Computed properties of Fe4Ga3Ge (R3)

Fe4Ga3Ge was modelled from Co4Ga3Ge (R3) by replacing Co by Fe.

Method
We optimised the atoms and lattice with plane-wave PBEsol in our DFT code, keeping the symmetry. We then ran the hybrid HSE06 (our DFT code) on the result. For comparison we relaxed it with the machine-learned potential MACE-MPA-0 and r2SCAN (GPAW).

Computing times, on virtual CPUs of a shared AMD EPYC server
Method | k-points | One run
PBEsol (our DFT code) | 9×9×9 | 2.6 min on 1 CPU
r2SCAN (GPAW) | 9×9×9 | not given
HSE06 (our DFT code) | 7×7×7 | 96 s on 12 CPUs
MACE-MPA-0 | n/a | under 1 s on 1 CPU
PBEsol+DMFT (w2dynamics) | 8×8×8 | not given
One run is the wall time to compute the 8-atom cell from scratch, at fixed geometry with those k-points, plus any analysis of its bands, orbitals and charges, which differs between methods. DMFT's k-points and times are for primitive cells, which can have fewer atoms, and one run covers its bands and all the iterations of its loop.

HSE06 tends to make a metal's bands too wide and its moments too large, so a GGA is often nearer to measurement. The density of states is a broadened average over interpolated bands, and can be 20% or more from the value at the Fermi level itself. Bulk Fe4Ga3Ge was computed with parallel spins. At its relaxed geometry under PBEsol, the lower of two antiparallel starts ends about 60 meV per magnetic atom higher, and no other order was tried.

Properties
Property | PBEsol | HSE06 | MACE-MPA-0 | r2SCAN
Formation energy (eV/atom) | −0.154 | n/a | −0.094 | −0.004
Spin moment per atom (μB) | 0.87 | 1.11 | n/a | 1.03
Volume per atom (Å³) | 12.48 | n/a | 13.35 | 13.09
Bulk modulus (GPa) | n/a | n/a | 137 | n/a
Density of states at E_F (states/eV per atom) | 0.77 | 0.29 | n/a | 0.53

It has no band gap in PBEsol, and the states at the Fermi level are mainly Fe d. It has none in HSE06 either. Dynamical mean-field theory (PBEsol+DMFT in w2dynamics; U = 6.6 eV and J = 0.82 eV on Fe d) describes the paramagnet at 600 K. Such results depend on U and J. The paramagnet is a metal whose quasiparticles are damped, so its mass enhancement is rough. It has a mass enhancement of 2.3 and unscreened d moments of up to 1.0 μB.

Stability
At 0 K, MACE-MPA-0 finds no imaginary vibration in a supercell of 64 atoms.

Structure
The crystal is trigonal (R3). Its primitive cell in POSCAR format:
Fe4Ga3Ge
1.0
3.3023 1.9066 2.6426
-3.3023 1.9066 2.6426
0 -3.8132 2.6426
Fe Ga Ge
4 3 1
Direct
0.9964 0.9964 0.9964
0.5118 0.7282 0.2209
0.2209 0.5118 0.7282
0.7282 0.2209 0.5118
0.0228 0.5122 0.2116
0.2116 0.0228 0.5122
0.5122 0.2116 0.0228
0.7049 0.7049 0.7049